Relaxed structures: SiC

One point defect at a time was put into SiC: C vacancy; Si vacancy. The perfect cell has 54 atoms. Its lattice was held, and the atoms relaxed.

A neutral C vacancy in SiC (F-43m), 54-atom cell, relaxed in PBE:
{"group": "F-43m", "cell": {"a": 13.139}, "sites": [["C", "16e", 0.0833, 0.0833, 0.9167], ["C", "16e", 0.0834, 0.0834, 0.5834], ["C", "24g", 0.0833, 0.25, 0.75], ["C", "48h", 0.0834, 0.0834, 0.2494], ["Si", "4a", 0, 0, 0], ["Si", "16e", 0.1659, 0.1659, 0.3341], ["Si", "16e", 0.1668, 0.1668, 0.6668], ["Si", "24f", 0, 0, 0.334], ["Si", "48h", 0.0002, 0.1667, 0.8333]]}
